Trigonal Ni9InSb2 from first principles

Ni9InSb2 was derived from Ni3In (Pm-3m) by replacing 66.7% of the In by Sb in an ordered pattern.

Method
The geometry is from r2SCAN (500 eV cutoff) under symmetry constraints. Values from the hybrid HSE06, PBEsol and the machine-learned potential PET-OMat-S follow a separate relaxation.

Computing times, on virtual CPUs of a shared AMD EPYC server
Method | k-points | One run
r2SCAN | 7×7×5 | 70 s on 1 CPU
PBEsol | 7×7×5 | 38 s on 1 CPU
HSE06 | 7×7×5 | 97 s on 8 CPUs
PET-OMat-S | n/a | under 1 s on 1 CPU
PBEsol+DMFT (w2dynamics) | 8×8×6 | not given
One run is the wall time to compute the 12-atom cell from scratch, at fixed geometry with those k-points, plus any analysis of its bands, orbitals and charges, which differs between methods. DMFT's k-points and times are for primitive cells, which can have fewer atoms, and one run covers its bands and all the iterations of its loop.

The properties listed below are for a state with no moment on Ni. HSE06 tends to make a metal's bands too wide and its moments too large, so a GGA is often nearer to measurement. The density of states is a broadened average over interpolated bands, and can be 20% or more from the value at the Fermi level itself.

Structure
data_Ni9InSb2
_symmetry_space_group_name_H-M 'P-3m1'
_symmetry_Int_Tables_number 164
_cell_length_a 5.219
_cell_length_b 5.219
_cell_length_c 6.376
_cell_angle_alpha 90
_cell_angle_beta 90
_cell_angle_gamma 120
loop_
_atom_site_label
_atom_site_fract_x
_atom_site_fract_y
_atom_site_fract_z
Ni1 0 0.5 0
Ni2 0.1676 0.3351 0.3354
In1 0 0 0
Sb1 0.6667 0.3333 0.3299

Stability
At 0 K, r2SCAN finds no imaginary vibration at the zone centre. Its r2SCAN energy of mixing from Ni3In and Ni3Sb in the Pm-3m structure is −27 meV/atom.

Properties
Property | r2SCAN | HSE06 | PBEsol | PET-OMat-S
Formation energy (eV/atom) | −0.098 | −0.138 | −0.168 | −0.129
Volume per atom (Å³) | 12.53 | 12.46 | 12.41 | 12.88
Bulk modulus (GPa) | n/a | n/a | 191 | 166
Density of states within 0.4 eV of E_F (states/eV per atom) | 0.66 | 0.33 | 0.67 | n/a
Shear modulus (GPa) | n/a | n/a | 87 | 70
Debye temperature from elasticity (K) | n/a | n/a | 426 | 386

It has no band gap in r2SCAN, and the states at the Fermi level are mainly Ni d. It has none in HSE06 either. Dynamical mean-field theory (PBEsol+DMFT in w2dynamics; U = 8.5 eV and J = 0.93 eV on Ni d; a static U of 2 eV on Sb p) describes the paramagnet at 600 K. Such results depend on U and J, and some true Mott insulators stay metals. The paramagnet is a Fermi liquid. It has a mass enhancement of 1.5 and no large unscreened d moment.